Computed properties of YErNi6Si4 (P6/mmm)

This crystal was derived from YRh3Si2 (P6/mmm) by replacing Rh by Ni, then replacing 50% of the Y by Er in an ordered pattern.

Method
The geometry is from PBEsol (our DFT code, 420 eV cutoff) under symmetry constraints. Values from the hybrid HSE06 (our DFT code) follow a separate relaxation.

Computing times, on virtual CPUs of a shared AMD EPYC server
Method | k-points | One run
PBEsol (our DFT code) | 7×7×4 | 2.8 min on 1 CPU
r2SCAN (VASP) | 7×7×4 | not given
HSE06 (our DFT code) | 7×7×4 | 13 min on 16 CPUs
One run is the wall time to compute the 12-atom cell from scratch, at fixed geometry with those k-points, plus any analysis of its bands, orbitals and charges, which differs between methods.

PBEsol: Without U the 4f levels lie too near the Fermi level. HSE06: An open 4f shell can settle in one of several states, which need not be the lowest. HSE06 tends to make a metal's bands too wide and its moments too large, so a GGA is often nearer to measurement. Bulk YErNi6Si4 was computed with parallel spins. At its relaxed geometry under PBEsol, the lower of two antiparallel starts ends about 35 meV per magnetic atom lower, so the moment, gap and stability given are not the ground state's. A review of the runs doubts the spin moment per atom from HSE06 (our DFT code), as the run may have ended in a false, metastable or unconverged electronic or spin state.

Structure
The crystal is hexagonal (P6/mmm). Its primitive cell in JSON:
{"lattice_angstrom": [[5.0947, 0.0, 0.0], [-2.5474, 4.4121, 0.0], [0.0, 0.0, 7.2059]], "species": ["Si", "Si", "Si", "Si", "Er", "Y", "Ni", "Ni", "Ni", "Ni", "Ni", "Ni"], "fractional": [[0.3333, 0.6667, 0.0], [0.3333, 0.6667, 0.5], [0.6667, 0.3333, 0.0], [0.6667, 0.3333, 0.5], [0.0, 0.0, 0.0], [0.0, 0.0, 0.5], [0.5, 0.0, 0.2506], [0.5, 0.0, 0.7494], [0.5, 0.5, 0.2506], [0.5, 0.5, 0.7494], [0.0, 0.5, 0.2506], [0.0, 0.5, 0.7494]]}

Properties
Property | Method and value
Formation energy (eV/atom) | PBEsol gives −0.771
Spin moment per atom (μB) | PBEsol gives 0.23, HSE06 gives 0.38
Volume per atom (Å³) | PBEsol gives 13.50

It has no band gap in PBEsol, and the states at the Fermi level are mainly Er f and Ni d. It has none in HSE06 either.

Stability
At 0 K, the machine-learned potential PET-OMat-S finds no imaginary vibration in a supercell of 48 atoms.